Computed properties of FeRu2Rh (I-4m2)

FeRu2Rh was derived from FeIr2Rh (I-4m2) by replacing Ir by Ru.

We optimised the atoms and lattice with plane-wave PBEsol in VASP, keeping the symmetry. For comparison we relaxed it with the machine-learned potential SevenNet-l3i5.

Computing times, on virtual CPUs of a shared AMD EPYC server
Method | k-points | One run
PBEsol (VASP) | 13×13×13 | not given
v2-sregTM (VASP) | 13×13×13 | not given
r2SCAN (our DFT code) | 13×13×13 | 1.8 min on 1 CPU
SevenNet-l3i5 | n/a | under 1 s on 1 CPU
PBEsol+DMFT (w2dynamics) | 16×16×16 | not given
One run is the wall time to compute the 4-atom cell from scratch, at fixed geometry with those k-points, plus any analysis of its bands, orbitals and charges, which differs between methods. DMFT's k-points and times are for primitive cells, which can have fewer atoms, and one run covers its bands and all the iterations of its loop.

The anisotropy is the energy with the spins across an axis, as a mean over such directions, less that with them along it. Here that axis is the crystal's main axis of symmetry. It is the spin-orbit part alone, with no dipolar or shape energy, for a perfectly ordered crystal at 0 K, from the magnetic force theorem on a finer k-mesh than the one listed (in the first method, 24×24×24). In tests on 17 metals, PBEsol gave the measured sign for 16, but came within a factor of two for only 10. Bulk FeRu2Rh was computed with parallel spins. At its relaxed geometry under PBEsol, the lower of two antiparallel starts ends about 20 meV per magnetic atom lower, so the moment, gap and stability given are not the ground state's.

Method | Formation energy (eV/atom) | Spin moment per atom (μB) | Volume per atom (Å³) | Magnetocrystalline anisotropy (positive for an easy axis), in meV/atom
PBEsol | 0.089 | 0.52 | 12.84 | 0.033
SevenNet-l3i5 | 0.169 | n/a | 13.38 | n/a

It has no band gap in PBEsol, and the states at the Fermi level are mainly Ru d and Fe d. LDA in our DFT code disagrees on the spin moment per atom, giving 0.00 μB. The hybrid HSE06 in our DFT code has no result, as its electronic state failed the program's own checks. The hybrid HISS in our DFT code has no result, as its electronic state failed the program's own checks. Dynamical mean-field theory (PBEsol+DMFT in w2dynamics; U = 6.6 eV and J = 0.82 eV on Fe d; U = 4.5 eV and J = 0.67 eV on Rh d; U = 4.7 eV and J = 0.62 eV on Ru d) describes the paramagnet at 600 K. Such results depend on U and J. The paramagnet is a metal whose quasiparticles are damped, so its mass enhancement is rough. It has a mass enhancement of 2.0 and unscreened d moments of up to 1.4 μB.

At 0 K, PBEsol in our DFT code finds no imaginary vibration at the zone centre, though SevenNet-l3i5 finds it unstable, with imaginary vibration at the zone centre (down to 77i cm⁻¹). In PBEsol it is unstable against its elements.

The crystal is tetragonal (I-4m2). Its primitive cell in extended XYZ format, in Å:
4
Lattice="-1.854 1.854 3.7354 1.854 -1.854 3.7354 1.854 1.854 -3.7354" pbc="T T T"
Fe 0 0 0
Rh 1.854 0 1.868
Ru 0 0 3.735
Ru 0 1.854 1.868